Relaxed structures: Ca3BiO6

One point defect at a time was put into Ca3BiO6: Ca-on-Bi antisite (site 1 of 2); Bi vacancy (site 2 of 2). The perfect cell has 40 atoms. Its lattice was held, and the atoms relaxed.

Ca3BiO6 (R-3), relaxed in r2SCAN (VASP):
{"group": "R-3", "cell": {"a": 9.662, "c": 11.345}, "sites": [["Bi", "3a", 0, 0, 0], ["Bi", "3b", 0, 0, 0.5], ["Ca", "18f", 0.0386, 0.2675, 0.2081], ["O", "18f", 0.0267, 0.1819, 0.8846], ["O", "18f", 0.0289, 0.2007, 0.4046]]}

Ca3BiO6 (R-3), relaxed in PBEsol (VASP):
{"group": "R-3", "cell": {"a": 9.611, "c": 11.307}, "sites": [["Bi", "3a", 0, 0, 0], ["Bi", "3b", 0, 0, 0.5], ["Ca", "18f", 0.0384, 0.2673, 0.2087], ["O", "18f", 0.0269, 0.1824, 0.8833], ["O", "18f", 0.0293, 0.2027, 0.4047]]}

A neutral Ca-on-Bi antisite (site 1 of 2) in Ca3BiO6 (R-3), 40-atom cell, relaxed in r2SCAN (VASP):
{"group": "R-3", "cell": {"a": 9.662, "c": 22.69}, "sites": [["Bi", "3b", 0, 0, 0.5], ["Bi", "6c", 0, 0, 0.252], ["Ca", "3a", 0, 0, 0], ["Ca", "18f", 0.0381, 0.2667, 0.8944], ["Ca", "18f", 0.0401, 0.2678, 0.3963], ["O", "18f", 0.0262, 0.2008, 0.2984], ["O", "18f", 0.0264, 0.1851, 0.0672], ["O", "18f", 0.0266, 0.1991, 0.7965], ["O", "18f", 0.027, 0.1808, 0.5581]]}

A neutral Ca-on-Bi antisite (site 1 of 2) in Ca3BiO6 (R-3), 40-atom cell, relaxed in PBEsol (VASP):
{"group": "R-3", "cell": {"a": 9.611, "c": 22.614}, "sites": [["Bi", "3b", 0, 0, 0.5], ["Bi", "6c", 0, 0, 0.2519], ["Ca", "3a", 0, 0, 0], ["Ca", "18f", 0.038, 0.266, 0.8945], ["Ca", "18f", 0.0394, 0.2677, 0.396], ["O", "18f", 0.0264, 0.185, 0.0671], ["O", "18f", 0.0268, 0.2028, 0.2983], ["O", "18f", 0.027, 0.1813, 0.5589], ["O", "18f", 0.0271, 0.2012, 0.7966]]}

A neutral Bi vacancy (site 2 of 2) in Ca3BiO6 (R-3), 40-atom cell, relaxed in r2SCAN (VASP):
39
Lattice="0 -5.5782 -7.5635 4.8308 -2.7891 7.5635 -4.8308 -2.7891 7.5635" pbc="T T T"
O -0.636 -3.991 -3.075
O 0.004 -4.194 -1.885
O 1.522 -6.022 -1.523
O -1.381 -6.698 -1.191
O 0.888 -7.049 -0.924
O -1.802 -5.499 -0.797
O 3.204 -8.119 1.148
O -3.785 -7.043 1.209
O 0.701 -1.564 1.174
Ca 0.976 -7.774 1.492
Ca -2.413 -5.257 1.541
Ca 1.549 -3.586 1.794
Ca -1.523 -1.989 1.853
Ca -2.315 -8.683 2.025
Ca 3.926 -6.108 2.196
O -1.016 -6.911 2.519
O 1.67 -5.791 2.536
O -0.667 -3.987 2.577
Bi -0.012 -5.597 3.806
O 1.023 -4.232 5.048
Ca 1.39 -9.277 5.055
O 0.685 -7.131 5.071
O -1.661 -5.448 5.145
Ca -3.873 -4.887 5.054
Ca 2.565 -2.561 5.187
Ca 2.435 -5.944 6.034
O -0.583 -9.627 6.149
Ca -0.893 -3.448 6.146
O -3.151 -3.005 6.132
Ca -1.29 -7.473 6.244
O 3.866 -4.153 6.229
Bi -4.773 -2.776 7.47
O 1.759 -5.973 8.193
O -0.534 -3.836 8.289
O -1.249 -6.915 8.385
Bi 0.041 -5.552 9.391
O 1.312 -4.197 10.438
O 0.629 -7.256 10.47
O -1.716 -5.122 10.581

A neutral Bi vacancy (site 2 of 2) in Ca3BiO6 (R-3), 40-atom cell, relaxed in PBEsol (VASP):
39
Lattice="0 -5.5491 -7.5381 4.8056 -2.7745 7.5381 -4.8056 -2.7745 7.5381" pbc="T T T"
O -0.642 -3.971 -3.077
O 0.006 -4.191 -1.903
O 1.524 -5.993 -1.491
O -1.368 -6.642 -1.25
O 0.884 -7.027 -0.917
O -1.748 -5.45 -0.802
O 3.183 -8.076 1.155
O -3.757 -7.003 1.212
O 0.697 -1.567 1.178
Ca 0.972 -7.73 1.486
Ca -2.393 -5.23 1.523
Ca 1.542 -3.571 1.796
Ca -1.515 -1.978 1.857
Ca -2.305 -8.641 2.023
Ca 3.909 -6.081 2.192
O -1.017 -6.88 2.502
O 1.667 -5.766 2.528
O -0.665 -3.961 2.563
Bi -0.019 -5.569 3.8
Ca 1.374 -9.23 5.033
Ca -3.859 -4.86 5.032
O 1.014 -4.204 5.047
O 0.679 -7.099 5.077
O -1.664 -5.421 5.149
Ca 2.545 -2.541 5.171
Ca 2.413 -5.903 6.017
O -0.583 -9.57 6.117
Ca -0.893 -3.429 6.134
O -3.132 -2.992 6.093
Ca -1.285 -7.435 6.236
O 3.837 -4.133 6.189
Bi -4.748 -2.764 7.442
O 1.767 -5.939 8.166
O -0.542 -3.803 8.264
O -1.25 -6.893 8.363
Bi 0.041 -5.524 9.363
O 0.639 -7.236 10.432
O 1.31 -4.161 10.404
O -1.723 -5.096 10.551
